Relaxed structures: BaSrS2O8

In BaSrS2O8, one S atom in 6 was replaced by V, Se or Te. All runs used one cell of 36 atoms, in which the atoms and the lattice relaxed.

BaSrS2O8 (P-3m1), relaxed in HSE06:
{"group": "P-3m1", "cell": {"a": 5.422, "c": 8.061}, "sites": [["Ba", "1a", 0, 0, 0], ["O", "2d", "1/3", "2/3", 0.9611], ["O", "6i", 0.1853, 0.3705, 0.7179], ["S", "2d", "1/3", "2/3", 0.7791], ["Sr", "1b", 0, 0, 0.5]]}

V substituting for S in BaSrS2O8 (P-3m1), 1 in 6, spin-polarized, relaxed in HSE06:
{"group": "R3", "cell": {"a": 9.505, "c": 24.186}, "sites": [["Ba", "9b", 0.0069, 0.6569, 0.0001], ["O", "3a", 0, 0, 0.0004], ["O", "3a", 0, 0, 0.3489], ["O", "3a", 0, 0, 0.6799], ["O", "9b", 0.0003, 0.4795, 0.9035], ["O", "9b", 0.0008, 0.48, 0.2434], ["O", "9b", 0.0009, 0.4804, 0.572], ["O", "9b", 0.0045, 0.3211, 0.3205], ["O", "9b", 0.0085, 0.8581, 0.4298], ["O", "9b", 0.1517, 0.1403, 0.761], ["O", "9b", 0.164, 0.6669, 0.7589], ["S", "3a", 0, 0, 0.4096], ["S", "3a", 0, 0, 0.7406], ["S", "9b", 0.0005, 0.3304, 0.26], ["Sr", "9b", 0.0109, 0.6747, 0.5018], ["V", "3a", 0, 0, 0.0675]]}

V substituting for S in BaSrS2O8 (P-3m1), 1 in 6, spin-polarized, relaxed in PBEsol:
{"group": "R3", "cell": {"a": 9.424, "c": 23.998}, "sites": [["Ba", "9b", 0.0044, 0.6678, 0.667], ["O", "3a", 0, 0, 0.0123], ["O", "3a", 0, 0, 0.3441], ["O", "3a", 0, 0, 0.6664], ["O", "9b", 0.0005, 0.8275, 0.7587], ["O", "9b", 0.0007, 0.4834, 0.5723], ["O", "9b", 0.0019, 0.4824, 0.9092], ["O", "9b", 0.0025, 0.3258, 0.9896], ["O", "9b", 0.0112, 0.8574, 0.095], ["O", "9b", 0.1487, 0.3336, 0.5729], ["O", "9b", 0.1539, 0.1426, 0.4269], ["S", "3a", 0, 0, 0.0739], ["S", "3a", 0, 0, 0.4057], ["S", "9b", 0.0012, 0.3314, 0.928], ["Sr", "9b", 0.0065, 0.6713, 0.168], ["V", "3a", 0, 0, 0.7354]]}

V substituting for S in BaSrS2O8 (P-3m1), 1 in 6, spin-polarized, relaxed in r2SCAN:
{"group": "R3", "cell": {"a": 9.469, "c": 24.139}, "sites": [["Ba", "9b", 0.0103, 0.6724, 0.3335], ["O", "3a", 0, 0, 0.0003], ["O", "3a", 0, 0, 0.3214], ["O", "3a", 0, 0, 0.653], ["O", "9b", 0.011, 0.8586, 0.2395], ["O", "9b", 0.0119, 0.3421, 0.3448], ["O", "9b", 0.1477, 0.3347, 0.0904], ["O", "9b", 0.1479, 0.3345, 0.4284], ["O", "9b", 0.1481, 0.3342, 0.7604], ["O", "9b", 0.152, 0.1418, 0.5713], ["O", "9b", 0.1621, 0.6668, 0.5746], ["S", "3a", 0, 0, 0.2603], ["S", "3a", 0, 0, 0.5919], ["S", "9b", 0.0028, 0.3357, 0.4058], ["Sr", "9b", 0.0021, 0.6597, 0.8316], ["V", "3a", 0, 0, 0.9322]]}

Se substituting for S in BaSrS2O8 (P-3m1), 1 in 6, relaxed in HSE06:
{"group": "R3", "cell": {"a": 9.471, "c": 24.182}, "sites": [["Ba", "9b", 0.0046, 0.6556, 0.3332], ["O", "3a", 0, 0, 0.0132], ["O", "3a", 0, 0, 0.3369], ["O", "3a", 0, 0, 0.6815], ["O", "9b", 0.0011, 0.4813, 0.9059], ["O", "9b", 0.0052, 0.3256, 0.6537], ["O", "9b", 0.011, 0.859, 0.7625], ["O", "9b", 0.1458, 0.3335, 0.5702], ["O", "9b", 0.1476, 0.3338, 0.9089], ["O", "9b", 0.1522, 0.1407, 0.0943], ["O", "9b", 0.163, 0.1628, 0.4264], ["S", "3a", 0, 0, 0.0739], ["S", "3a", 0, 0, 0.7424], ["S", "9b", 0.0001, 0.3316, 0.5931], ["Se", "3a", 0, 0, 0.404], ["Sr", "9b", 0.0072, 0.6715, 0.8344]]}

Se substituting for S in BaSrS2O8 (P-3m1), 1 in 6, relaxed in PBEsol:
{"group": "R3", "cell": {"a": 9.414, "c": 23.942}, "sites": [["Ba", "9b", 0.0164, 0.6783, 0.3334], ["O", "3a", 0, 0, 0.3225], ["O", "3a", 0, 0, 0.6541], ["O", "3a", 0, 0, 0.9994], ["O", "9b", 0.0001, 0.4808, 0.0959], ["O", "9b", 0.0008, 0.8348, 0.9077], ["O", "9b", 0.0008, 0.4836, 0.757], ["O", "9b", 0.0128, 0.341, 0.3439], ["O", "9b", 0.0133, 0.8581, 0.2397], ["O", "9b", 0.1507, 0.335, 0.76], ["O", "9b", 0.1543, 0.143, 0.5715], ["S", "3a", 0, 0, 0.2606], ["S", "3a", 0, 0, 0.5921], ["S", "9b", 0.0003, 0.3319, 0.739], ["Se", "3a", 0, 0, 0.9309], ["Sr", "9b", 0.0024, 0.662, 0.8322]]}

Se substituting for S in BaSrS2O8 (P-3m1), 1 in 6, relaxed in r2SCAN:
{"group": "R3", "cell": {"a": 9.448, "c": 24.1}, "sites": [["Ba", "9b", 0.0139, 0.6773, 0.3335], ["O", "3a", 0, 0, 0.3214], ["O", "3a", 0, 0, 0.6534], ["O", "3a", 0, 0, 0.998], ["O", "9b", 0.0009, 0.4821, 0.7576], ["O", "9b", 0.0016, 0.8369, 0.9074], ["O", "9b", 0.0101, 0.3396, 0.3449], ["O", "9b", 0.0131, 0.8593, 0.2395], ["O", "9b", 0.1462, 0.3336, 0.4288], ["O", "9b", 0.1495, 0.3349, 0.7601], ["O", "9b", 0.1526, 0.1421, 0.5717], ["S", "3a", 0, 0, 0.2601], ["S", "3a", 0, 0, 0.5921], ["S", "9b", 0.0006, 0.3323, 0.7393], ["Se", "3a", 0, 0, 0.9303], ["Sr", "9b", 0.0017, 0.6617, 0.8323]]}

Te substituting for S in BaSrS2O8 (P-3m1), 1 in 6, relaxed in HSE06:
{"group": "R3", "cell": {"a": 9.578, "c": 24.093}, "sites": [["Ba", "9b", 0.009, 0.6454, 0.3336], ["O", "3a", 0, 0, 0.0134], ["O", "3a", 0, 0, 0.3269], ["O", "3a", 0, 0, 0.683], ["O", "9b", 0.0006, 0.4778, 0.2363], ["O", "9b", 0.0009, 0.4792, 0.5779], ["O", "9b", 0.002, 0.4803, 0.9043], ["O", "9b", 0.0025, 0.3158, 0.6538], ["O", "9b", 0.0227, 0.8676, 0.7642], ["O", "9b", 0.1554, 0.6671, 0.0924], ["O", "9b", 0.1561, 0.1311, 0.0948], ["S", "3a", 0, 0, 0.0744], ["S", "3a", 0, 0, 0.7442], ["S", "9b", 0.0042, 0.3365, 0.2597], ["Sr", "9b", 0.0143, 0.6775, 0.8354], ["Te", "3a", 0, 0, 0.4012]]}

Te substituting for S in BaSrS2O8 (P-3m1), 1 in 6, relaxed in PBEsol:
{"group": "R3", "cell": {"a": 9.518, "c": 23.855}, "sites": [["Ba", "9b", 0.0091, 0.6449, 0.3335], ["O", "3a", 0, 0, 0.0111], ["O", "3a", 0, 0, 0.3237], ["O", "3a", 0, 0, 0.6806], ["O", "9b", 0, 0.8191, 0.4249], ["O", "9b", 0.0001, 0.4817, 0.5787], ["O", "9b", 0.0007, 0.4788, 0.2368], ["O", "9b", 0.002, 0.3161, 0.6562], ["O", "9b", 0.0032, 0.4837, 0.9052], ["O", "9b", 0.0257, 0.8672, 0.7635], ["O", "9b", 0.1589, 0.1326, 0.0942], ["S", "3a", 0, 0, 0.0734], ["S", "3a", 0, 0, 0.743], ["S", "9b", 0.004, 0.3354, 0.261], ["Sr", "9b", 0.0138, 0.6774, 0.8354], ["Te", "3a", 0, 0, 0.3994]]}

Te substituting for S in BaSrS2O8 (P-3m1), 1 in 6, relaxed in r2SCAN:
{"group": "R3", "cell": {"a": 9.549, "c": 24.016}, "sites": [["Ba", "9b", 0.0076, 0.646, 0], ["O", "3a", 0, 0, 0.348], ["O", "3a", 0, 0, 0.6788], ["O", "3a", 0, 0, 0.9918], ["O", "9b", 0.001, 0.3175, 0.322], ["O", "9b", 0.0011, 0.4774, 0.9037], ["O", "9b", 0.0014, 0.8215, 0.092], ["O", "9b", 0.0034, 0.4829, 0.5719], ["O", "9b", 0.0271, 0.8693, 0.43], ["O", "9b", 0.1472, 0.3336, 0.5782], ["O", "9b", 0.1571, 0.132, 0.7609], ["S", "3a", 0, 0, 0.4097], ["S", "3a", 0, 0, 0.7404], ["S", "9b", 0.004, 0.3348, 0.9274], ["Sr", "9b", 0.0136, 0.678, 0.502], ["Te", "3a", 0, 0, 0.0667]]}
